MoWPt4Si6 (Pm)

This crystal was built from MoPt2Si3 (Pmc21) by replacing 50% of the Mo by W in an ordered pattern.

r2SCAN: meta-GGA DFT (VASP), gave the structure
HSE06: hybrid DFT (VASP), at the r2SCAN geometry
MACE-MPA-0: machine-learned potential, relaxed for itself
MS0: meta-GGA DFT (VASP), relaxed for itself

Computing times, on virtual CPUs of a shared Intel Xeon server
Method | k-points | One run
r2SCAN (VASP) | 9×3×6 | not given
r2SCAN (GPAW) | 9×3×6 | 3.9 min on 8 CPUs
revTPSS (VASP) | 9×3×6 | not given
MS0 (VASP) | 9×3×6 | not given
HSE06 (VASP) | 10×4×6 | not given
MACE-MPA-0 | n/a | under 1 s on 1 CPU
PBEsol+DMFT (w2dynamics) | 10×6×4 | not given
One run is the wall time to compute the 12-atom cell from scratch, at fixed geometry with those k-points, plus any analysis of its bands, orbitals and charges, which differs between methods. HSE06 (VASP) takes its exact exchange from every second k-point along each axis. DMFT's k-points and times are for primitive cells, which can have fewer atoms, and one run covers its bands and all the iterations of its loop.

HSE06 tends to make a metal's bands too wide and its moments too large, so a GGA is often nearer to measurement. MS0 is the first meta-GGA “made simple”. The density of states is a broadened average over interpolated bands, and can be 20% or more from the value at the Fermi level itself. The k-mesh alone can make changes of about 3% in the density of states, so its trend here is hardly resolved.

The crystal is monoclinic, Pm (No. 6), with a = 5.500 Å, b = 3.500 Å, c = 9.195 Å, β = 90.1°. Its sites are Si 1a (0.156, 0, 0.626), 1a (0.656, 0, 0.374), 1b (0.329, 1/2, 0.934), 1b (0.827, 1/2, 0.066), 1b (0.818, 1/2, 0.721), 1b (0.316, 1/2, 0.278); W 1a (0, 0, 0.895); Mo 1a (0.499, 0, 0.105); Pt 1a (0.500, 0, 0.785), 1a (0.000, 0, 0.215), 1b (0.501, 1/2, 0.530), 1b (0.001, 1/2, 0.470).

Property | Method and value
Formation energy (eV/atom) | r2SCAN gives −0.600, MACE-MPA-0 gives −0.555, MS0 gives −0.494
Volume per atom (Å³) | r2SCAN gives 14.75, MACE-MPA-0 gives 14.75, MS0 gives 14.50
Bulk modulus (GPa) | MACE-MPA-0 gives 212
Density of states within 0.4 eV of E_F (states/eV per atom) | r2SCAN gives 0.20, HSE06 gives 0.15, MS0 gives 0.19

It has no band gap in r2SCAN. It has none in HSE06 either. Dynamical mean-field theory (PBEsol+DMFT in w2dynamics; U = 3.2 eV and J = 0.53 eV on Mo d) describes the paramagnet at 600 K. Such results depend on U and J. The paramagnet is a Fermi liquid. It has a mass enhancement of 1.0 and no large unscreened d moment.

At 0 K, MACE-MPA-0 finds no imaginary vibration in a supercell of 24 atoms.